Tetragonal La3PrO4Cl4 from first principles

This crystal was built from LaOCl (P4/nmm) by replacing 25% of the La by Lu in an ordered pattern, then replacing Lu by Pr.

The geometry is from PBE (VASP, 520 eV cutoff) under symmetry constraints. Values from the machine-learned potential MACE-MPA-0 follow a separate relaxation.

Computing times, on virtual CPUs of a shared server
Method | k-points | Work | Runs | Total CPU time
PBE (VASP) | 5×5×5 | 5 cells of 12 atoms, relaxed | 40 | 5 h
MACE-MPA-0 | n/a | 5 cells of 12 atoms, relaxed, some with phonons and elastic constants | 278 | 4 min
This crystal was computed as one of a series. A total includes any relaxation, mostly from another method's geometry, and further runs for band edges, spin states, other properties or references, whose cells and meshes can differ.

PBE: Without U the 4f levels lie too near the Fermi level. The spins were started parallel, and another order may lie lower.

Property | PBE | MACE-MPA-0
Band gap (eV) | 0.40 | n/a
Formation energy (eV/atom) | −3.172 | −3.297
Spin moment per atom (μB) | 0.17 | n/a
Volume per atom (Å³) | 19.64 | 19.43
Bulk modulus (GPa) | n/a | 70

In PBE the valence edge is mainly Pr f; the conduction edge is mainly Pr f.

At 0 K, MACE-MPA-0 finds no imaginary vibration in a supercell of 48 atoms.

The crystal is tetragonal (I4mm). Its primitive cell in extended XYZ format, in Å:
12
Lattice="-4.1127 4.1127 0 4.1127 4.1127 0 0 -4.1127 -6.9656" pbc="T T T"
O 0 8.214 -0.01
O 0 4.124 -0.01
O -2.045 6.169 -0.01
O 2.045 6.169 -0.01
Cl 2.056 4.113 -2.568
Cl -2.056 4.113 -2.568
Cl 0 -2.056 -4.398
Cl 0 2.056 -4.4
Pr 0 6.169 -1.157
La 0 2.056 -1.233
La -2.056 0 -5.75
La 2.056 0 -5.75